Relaxed structures: In4TeSeS2

In In4TeSeS2, every In atom was replaced by Al or Ga. Each began in the structure of In4TeSeS2, and the atoms and the lattice relaxed within its symmetry.

In4TeSeS2 (P3m1), relaxed in PBE+D3(BJ):
{"group": "P3m1", "cell": {"a": 4.036, "c": 16.567}, "sites": [["In", "1b", "1/3", "2/3", 0.1498], ["In", "1b", "1/3", "2/3", 0.3181], ["In", "1c", "2/3", "1/3", 0.6778], ["In", "1c", "2/3", "1/3", 0.8469], ["S", "1b", "1/3", "2/3", 0.9119], ["S", "1c", "2/3", "1/3", 0.0841], ["Se", "1b", "1/3", "2/3", 0.5998], ["Te", "1c", "2/3", "1/3", 0.4117]]}

Al4TeSeS2 (P3m1), relaxed in PBE+D3(BJ):
{"group": "P3m1", "cell": {"a": 3.725, "c": 16.171}, "sites": [["Al", "1b", "1/3", "2/3", 0.155], ["Al", "1b", "1/3", "2/3", 0.3131], ["Al", "1c", "2/3", "1/3", 0.6825], ["Al", "1c", "2/3", "1/3", 0.8411], ["S", "1b", "1/3", "2/3", 0.9016], ["S", "1c", "2/3", "1/3", 0.0943], ["Se", "1b", "1/3", "2/3", 0.6096], ["Te", "1c", "2/3", "1/3", 0.4028]]}

Ga4TeSeS2 (P3m1), relaxed in PBE+D3(BJ) (doubtful):
{"group": "P3m1", "cell": {"a": 3.767, "c": 15.825}, "sites": [["Ga", "1b", "1/3", "2/3", 0.1583], ["Ga", "1b", "1/3", "2/3", 0.3123], ["Ga", "1c", "2/3", "1/3", 0.6837], ["Ga", "1c", "2/3", "1/3", 0.8385], ["S", "1b", "1/3", "2/3", 0.9014], ["S", "1c", "2/3", "1/3", 0.0948], ["Se", "1b", "1/3", "2/3", 0.6089], ["Te", "1c", "2/3", "1/3", 0.4022]]}
